CaZn2Al (R-3m)

This crystal was modelled from CaCu2Al (R-3m) by replacing Cu by Zn.

Method
Our DFT code relaxed the cell in r2SCAN, with our DFT code's soft PAW datasets, plane waves to 500 eV, Gaussian smearing of 0.1 eV. A copy was also relaxed with PBEsol (our DFT code).

Computing times, on virtual CPUs of a shared AMD EPYC server
Method | k-points | One run
r2SCAN (our DFT code) | 11×11×11 | 38 s on 1 CPU
PBEsol (our DFT code) | 11×11×11 | 27 s on 1 CPU
r2SCAN+D3(BJ) (GPAW) | 11×11×11 | not given
HSE12 (our DFT code) | 9×9×9 | 88 s on 6 CPUs
HSE06 (our DFT code) | 9×9×9 | 86 s on 6 CPUs
One run is the wall time to compute the 4-atom cell from scratch, at fixed geometry with those k-points, plus any analysis of its bands, orbitals and charges, which differs between methods.

The plasma energy is the unscreened one, from the bands' slopes on the Fermi surface, which was sampled on a fine grid of its own, and not on the k-mesh. It is not the plasmon's energy, which is shifted by transitions between bands. Among metals that have been measured, Drude fits to optical data mostly come within 10% of such values for simple and noble metals. They are up to about 40% lower for transition metals and their compounds, and lower still for strongly correlated ones. The mean over directions is a root mean square. The resistivity is only the part that phonons cause in a perfect, ordered crystal, by the Boltzmann equation with harmonic phonons and no thermal expansion. In tests, half of 74 compounds measured 1.1 to 2 times r2SCAN's value, or 1.2 to 2.1 times PBEsol's, in part from their defects. A quarter measured more, carbides often several times as much, and a few about a third less than was computed. The mean over directions is the inverse of the mean conductivity, and is near a polycrystal's value.

Structure
The crystal is trigonal (R-3m). Its primitive cell in extended XYZ format, in Å:
4
Lattice="-4.306 0 0 2.153 -3.7291 0 2.153 1.243 5.1823" pbc="T T T"
Al 2.153 -1.243 2.591
Ca 0 0 0
Zn 0 0 3.205
Zn 0 -2.486 1.977

Properties
Property | Method and value
Formation energy (eV/atom) | r2SCAN gives −0.235, PBEsol gives −0.193
Volume per atom (Å³) | r2SCAN gives 20.80, PBEsol gives 20.27
Resistivity from phonons at 300 K (mean over directions), in μΩ cm | r2SCAN gives 20.4, PBEsol gives 20.0
Drude plasma energy (mean over directions), in eV | r2SCAN gives 5.86, PBEsol gives 5.90

It has no band gap in r2SCAN. It has none in HSE12 or HSE06 either.

Stability
At 0 K, r2SCAN finds no imaginary vibration in a supercell of 256 atoms.